Relaxed structures: GeCS4

In GeCS4, one Ge atom in 5 was replaced by Al, In or Sb. All runs used one cell of 30 atoms, in which the atoms and the lattice relaxed.

GeCS4 (I-4), relaxed in r2SCAN (VASP):
{"group": "I-4", "cell": {"a": 5.388, "c": 8.171}, "sites": [["C", "2a", 0, 0, 0], ["Ge", "2d", 0, 0.5, 0.75], ["S", "8g", 0.2002, 0.7889, 0.1164]]}

GeCS4 (I-4), relaxed in LDA (CP2K):
{"group": "I-4", "cell": {"a": 5.194, "c": 8.089}, "sites": [["C", "2a", 0, 0, 0], ["Ge", "2d", 0, 0.5, 0.75], ["S", "8g", 0.1967, 0.7747, 0.1174]]}

Al substituting for Ge in GeCS4 (I-4), 1 in 5, relaxed in r2SCAN (VASP):
{"group": "I-4", "cell": {"a": 11.968, "c": 8.232}, "sites": [["Al", "2c", 0, 0.5, 0.25], ["C", "2b", 0, 0, 0.5], ["C", "8g", 0.0984, 0.2972, 0.9989], ["Ge", "8g", 0.0987, 0.7995, 0.7501], ["S", "8g", 0.0237, 0.6652, 0.1183], ["S", "8g", 0.0376, 0.1253, 0.3845], ["S", "8g", 0.0656, 0.1737, 0.8768], ["S", "8g", 0.0759, 0.6364, 0.6144], ["S", "8g", 0.2246, 0.2612, 0.1149]]}

Al substituting for Ge in GeCS4 (I-4), 1 in 5, relaxed in PBEsol (VASP):
{"group": "I-4", "cell": {"a": 11.786, "c": 8.152}, "sites": [["Al", "2c", 0, 0.5, 0.25], ["C", "2b", 0, 0, 0.5], ["C", "8g", 0.0983, 0.2969, 0.9992], ["Ge", "8g", 0.0987, 0.7992, 0.7499], ["S", "8g", 0.0267, 0.6685, 0.1186], ["S", "8g", 0.0345, 0.128, 0.3845], ["S", "8g", 0.0689, 0.1711, 0.8764], ["S", "8g", 0.0733, 0.6331, 0.6135], ["S", "8g", 0.2272, 0.2644, 0.1149]]}

Al substituting for Ge in GeCS4 (I-4), 1 in 5, relaxed in LDA (CP2K):
{"group": "I-4", "cell": {"a": 11.539, "c": 8.14}, "sites": [["Al", "2c", 0, 0.5, 0.25], ["C", "2b", 0, 0, 0.5], ["C", "8g", 0.0984, 0.2968, 0.9992], ["Ge", "8g", 0.0987, 0.7992, 0.7499], ["S", "8g", 0.029, 0.67, 0.1197], ["S", "8g", 0.0334, 0.1304, 0.3835], ["S", "8g", 0.0699, 0.1685, 0.8756], ["S", "8g", 0.071, 0.6319, 0.6144], ["S", "8g", 0.2297, 0.2655, 0.116]]}

In substituting for Ge in GeCS4 (I-4), 1 in 5, spin-polarized, relaxed in r2SCAN (VASP):
{"group": "I-4", "cell": {"a": 12.021, "c": 8.35}, "sites": [["C", "2b", 0, 0, 0.5], ["C", "8g", 0.0979, 0.2909, 0.9909], ["Ge", "8g", 0.0976, 0.8007, 0.7472], ["In", "2c", 0, 0.5, 0.25], ["S", "8g", 0.0262, 0.6783, 0.1046], ["S", "8g", 0.0384, 0.1251, 0.3873], ["S", "8g", 0.0676, 0.1697, 0.8659], ["S", "8g", 0.0801, 0.6361, 0.6156], ["S", "8g", 0.2211, 0.2582, 0.1133]]}

In substituting for Ge in GeCS4 (I-4), 1 in 5, spin-polarized, relaxed in PBEsol (VASP) (doubtful):
{"group": "I-4", "cell": {"a": 11.841, "c": 8.245}, "sites": [["C", "2d", 0, 0.5, 0.75], ["C", "8g", 0.0976, 0.7913, 0.2422], ["Ge", "8g", 0.0981, 0.3002, 0.9977], ["In", "2b", 0, 0, 0.5], ["S", "8g", 0.0302, 0.1802, 0.3537], ["S", "8g", 0.0352, 0.6277, 0.6368], ["S", "8g", 0.0704, 0.6673, 0.1167], ["S", "8g", 0.0776, 0.1326, 0.8652], ["S", "8g", 0.2234, 0.7627, 0.3647]]}

In substituting for Ge in GeCS4 (I-4), 1 in 5, spin-polarized, relaxed in LDA (CP2K) (doubtful):
{"group": "I-4", "cell": {"a": 11.594, "c": 8.228}, "sites": [["C", "2b", 0, 0, 0.5], ["C", "8g", 0.0972, 0.2909, 0.9925], ["Ge", "8g", 0.0983, 0.8, 0.7474], ["In", "2c", 0, 0.5, 0.25], ["S", "8g", 0.0328, 0.6823, 0.1052], ["S", "8g", 0.0343, 0.1302, 0.3861], ["S", "8g", 0.0711, 0.1647, 0.866], ["S", "8g", 0.0755, 0.6309, 0.6161], ["S", "8g", 0.2255, 0.2644, 0.1161]]}

Sb substituting for Ge in GeCS4 (I-4), 1 in 5, spin-polarized, relaxed in r2SCAN (VASP):
{"group": "I-4", "cell": {"a": 12.18, "c": 8.25}, "sites": [["C", "2b", 0, 0, 0.5], ["C", "8g", 0.099, 0.2902, 0.9923], ["Ge", "8g", 0.098, 0.8008, 0.7461], ["S", "8g", 0.0267, 0.6811, 0.1008], ["S", "8g", 0.0391, 0.1234, 0.3867], ["S", "8g", 0.0663, 0.1708, 0.8659], ["S", "8g", 0.0819, 0.637, 0.6146], ["S", "8g", 0.2206, 0.2568, 0.1144], ["Sb", "2c", 0, 0.5, 0.25]]}

Sb substituting for Ge in GeCS4 (I-4), 1 in 5, spin-polarized, relaxed in PBEsol (VASP):
{"group": "I-4", "cell": {"a": 11.996, "c": 8.147}, "sites": [["C", "2b", 0, 0, 0.5], ["C", "8g", 0.0986, 0.2903, 0.9934], ["Ge", "8g", 0.0978, 0.8, 0.7455], ["S", "8g", 0.0303, 0.6845, 0.1013], ["S", "8g", 0.0363, 0.1259, 0.3865], ["S", "8g", 0.0694, 0.1684, 0.8661], ["S", "8g", 0.0791, 0.6333, 0.6127], ["S", "8g", 0.2227, 0.2607, 0.1163], ["Sb", "2c", 0, 0.5, 0.25]]}

Sb substituting for Ge in GeCS4 (I-4), 1 in 5, spin-polarized, relaxed in LDA (CP2K):
{"group": "I-4", "cell": {"a": 11.74, "c": 8.129}, "sites": [["C", "2b", 0, 0, 0.5], ["C", "8g", 0.098, 0.2897, 0.9936], ["Ge", "8g", 0.0981, 0.7998, 0.7453], ["S", "8g", 0.0335, 0.6875, 0.1024], ["S", "8g", 0.0353, 0.1285, 0.3859], ["S", "8g", 0.0701, 0.1653, 0.8655], ["S", "8g", 0.0774, 0.6309, 0.6147], ["S", "8g", 0.2244, 0.2629, 0.1183], ["Sb", "2c", 0, 0.5, 0.25]]}
